Relaxed structures: NbIr3

In NbIr3, one Ir atom in 24 was replaced by Cd, Sn or Bi. All runs used one cell of 32 atoms, in which the atoms and the lattice relaxed.

Cd substituting for Ir in NbIr3 (Pm-3m), 1 in 24, relaxed in r2SCAN (our DFT code):
{"group": "P4/mmm", "cell": {"a": 7.846, "c": 7.78}, "sites": [["Cd", "1a", 0, 0, 0], ["Ir", "1b", 0, 0, 0.5], ["Ir", "1c", 0.5, 0.5, 0], ["Ir", "1d", 0.5, 0.5, 0.5], ["Ir", "2e", 0, 0.5, 0.5], ["Ir", "2f", 0, 0.5, 0], ["Ir", "8s", 0, 0.2534, 0.254], ["Ir", "8t", 0.2506, 0.5, 0.2501], ["Nb", "4j", 0.2569, 0.2569, 0], ["Nb", "4k", 0.2492, 0.2492, 0.5]]}

Cd substituting for Ir in NbIr3 (Pm-3m), 1 in 24, relaxed in PBEsol (our DFT code):
{"group": "P4/mmm", "cell": {"a": 7.807, "c": 7.748}, "sites": [["Cd", "1a", 0, 0, 0], ["Ir", "1b", 0, 0, 0.5], ["Ir", "1c", 0.5, 0.5, 0], ["Ir", "1d", 0.5, 0.5, 0.5], ["Ir", "2e", 0, 0.5, 0.5], ["Ir", "2f", 0, 0.5, 0], ["Ir", "8s", 0, 0.2533, 0.2538], ["Ir", "8t", 0.2506, 0.5, 0.2501], ["Nb", "4j", 0.2565, 0.2565, 0], ["Nb", "4k", 0.2494, 0.2494, 0.5]]}

Cd substituting for Ir in NbIr3 (Pm-3m), 1 in 24, relaxed in optPBE-vdW (VASP):
{"group": "P4/mmm", "cell": {"a": 7.922, "c": 7.859}, "sites": [["Cd", "1a", 0, 0, 0], ["Ir", "1b", 0, 0, 0.5], ["Ir", "1c", 0.5, 0.5, 0], ["Ir", "1d", 0.5, 0.5, 0.5], ["Ir", "2e", 0, 0.5, 0.5], ["Ir", "2f", 0, 0.5, 0], ["Ir", "8s", 0, 0.2534, 0.2539], ["Ir", "8t", 0.2506, 0.5, 0.2501], ["Nb", "4j", 0.257, 0.257, 0], ["Nb", "4k", 0.2492, 0.2492, 0.5]]}

Cd substituting for Ir in NbIr3 (Pm-3m), 1 in 24, relaxed in HSE06 (our DFT code):
{"group": "P4/mmm", "cell": {"a": 7.809, "c": 7.744}, "sites": [["Cd", "1a", 0, 0, 0], ["Ir", "1b", 0, 0, 0.5], ["Ir", "1c", 0.5, 0.5, 0], ["Ir", "1d", 0.5, 0.5, 0.5], ["Ir", "2e", 0, 0.5, 0.5], ["Ir", "2f", 0, 0.5, 0], ["Ir", "8s", 0, 0.2536, 0.2544], ["Ir", "8t", 0.2508, 0.5, 0.2499], ["Nb", "4j", 0.2571, 0.2571, 0], ["Nb", "4k", 0.2492, 0.2492, 0.5]]}

Sn substituting for Ir in NbIr3 (Pm-3m), 1 in 24, relaxed in r2SCAN (our DFT code):
{"group": "P4/mmm", "cell": {"a": 7.857, "c": 7.782}, "sites": [["Ir", "1b", 0, 0, 0.5], ["Ir", "1c", 0.5, 0.5, 0], ["Ir", "1d", 0.5, 0.5, 0.5], ["Ir", "2e", 0, 0.5, 0.5], ["Ir", "2f", 0, 0.5, 0], ["Ir", "8s", 0, 0.254, 0.2532], ["Ir", "8t", 0.2503, 0.5, 0.2502], ["Nb", "4j", 0.2592, 0.2592, 0], ["Nb", "4k", 0.249, 0.249, 0.5], ["Sn", "1a", 0, 0, 0]]}

Sn substituting for Ir in NbIr3 (Pm-3m), 1 in 24, relaxed in PBEsol (our DFT code):
{"group": "P4/mmm", "cell": {"a": 7.818, "c": 7.752}, "sites": [["Ir", "1b", 0, 0, 0.5], ["Ir", "1c", 0.5, 0.5, 0], ["Ir", "1d", 0.5, 0.5, 0.5], ["Ir", "2e", 0, 0.5, 0.5], ["Ir", "2f", 0, 0.5, 0], ["Ir", "8s", 0, 0.2541, 0.2533], ["Ir", "8t", 0.2504, 0.5, 0.2502], ["Nb", "4j", 0.2587, 0.2587, 0], ["Nb", "4k", 0.2491, 0.2491, 0.5], ["Sn", "1a", 0, 0, 0]]}

Sn substituting for Ir in NbIr3 (Pm-3m), 1 in 24, relaxed in optPBE-vdW (VASP):
{"group": "P4/mmm", "cell": {"a": 7.933, "c": 7.859}, "sites": [["Ir", "1b", 0, 0, 0.5], ["Ir", "1c", 0.5, 0.5, 0], ["Ir", "1d", 0.5, 0.5, 0.5], ["Ir", "2e", 0, 0.5, 0.5], ["Ir", "2f", 0, 0.5, 0], ["Ir", "8s", 0, 0.254, 0.2531], ["Ir", "8t", 0.2503, 0.5, 0.2502], ["Nb", "4j", 0.2592, 0.2592, 0], ["Nb", "4k", 0.249, 0.249, 0.5], ["Sn", "1a", 0, 0, 0]]}

Sn substituting for Ir in NbIr3 (Pm-3m), 1 in 24, relaxed in HSE06 (our DFT code):
{"group": "P4/mmm", "cell": {"a": 7.821, "c": 7.742}, "sites": [["Ir", "1b", 0, 0, 0.5], ["Ir", "1c", 0.5, 0.5, 0], ["Ir", "1d", 0.5, 0.5, 0.5], ["Ir", "2e", 0, 0.5, 0.5], ["Ir", "2f", 0, 0.5, 0], ["Ir", "8s", 0, 0.2539, 0.2532], ["Ir", "8t", 0.2503, 0.5, 0.2501], ["Nb", "4j", 0.2598, 0.2598, 0], ["Nb", "4k", 0.249, 0.249, 0.5], ["Sn", "1a", 0, 0, 0]]}

Bi substituting for Ir in NbIr3 (Pm-3m), 1 in 24, relaxed in r2SCAN (our DFT code):
{"group": "P4/mmm", "cell": {"a": 7.876, "c": 7.8}, "sites": [["Bi", "1a", 0, 0, 0], ["Ir", "1b", 0, 0, 0.5], ["Ir", "1c", 0.5, 0.5, 0], ["Ir", "1d", 0.5, 0.5, 0.5], ["Ir", "2e", 0, 0.5, 0.5], ["Ir", "2f", 0, 0.5, 0], ["Ir", "8s", 0, 0.256, 0.2559], ["Ir", "8t", 0.2504, 0.5, 0.25], ["Nb", "4j", 0.2616, 0.2616, 0], ["Nb", "4k", 0.2491, 0.2491, 0.5]]}

Bi substituting for Ir in NbIr3 (Pm-3m), 1 in 24, relaxed in PBEsol (our DFT code):
{"group": "P4/mmm", "cell": {"a": 7.836, "c": 7.77}, "sites": [["Bi", "1a", 0, 0, 0], ["Ir", "1b", 0, 0, 0.5], ["Ir", "1c", 0.5, 0.5, 0], ["Ir", "1d", 0.5, 0.5, 0.5], ["Ir", "2e", 0, 0.5, 0.5], ["Ir", "2f", 0, 0.5, 0], ["Ir", "8s", 0, 0.256, 0.2558], ["Ir", "8t", 0.2505, 0.5, 0.2501], ["Nb", "4j", 0.261, 0.261, 0], ["Nb", "4k", 0.2493, 0.2493, 0.5]]}

Bi substituting for Ir in NbIr3 (Pm-3m), 1 in 24, relaxed in optPBE-vdW (VASP):
{"group": "P4/mmm", "cell": {"a": 7.953, "c": 7.88}, "sites": [["Bi", "1a", 0, 0, 0], ["Ir", "1b", 0, 0, 0.5], ["Ir", "1c", 0.5, 0.5, 0], ["Ir", "1d", 0.5, 0.5, 0.5], ["Ir", "2e", 0, 0.5, 0.5], ["Ir", "2f", 0, 0.5, 0], ["Ir", "8s", 0, 0.2561, 0.2562], ["Ir", "8t", 0.2505, 0.5, 0.25], ["Nb", "4j", 0.2617, 0.2617, 0], ["Nb", "4k", 0.2491, 0.2491, 0.5]]}

Bi substituting for Ir in NbIr3 (Pm-3m), 1 in 24, relaxed in HSE06 (our DFT code):
{"group": "P4/mmm", "cell": {"a": 7.838, "c": 7.758}, "sites": [["Bi", "1a", 0, 0, 0], ["Ir", "1b", 0, 0, 0.5], ["Ir", "1c", 0.5, 0.5, 0], ["Ir", "1d", 0.5, 0.5, 0.5], ["Ir", "2e", 0, 0.5, 0.5], ["Ir", "2f", 0, 0.5, 0], ["Ir", "8s", 0, 0.2557, 0.2555], ["Ir", "8t", 0.2505, 0.5, 0.25], ["Nb", "4j", 0.2621, 0.2621, 0], ["Nb", "4k", 0.2489, 0.2489, 0.5]]}
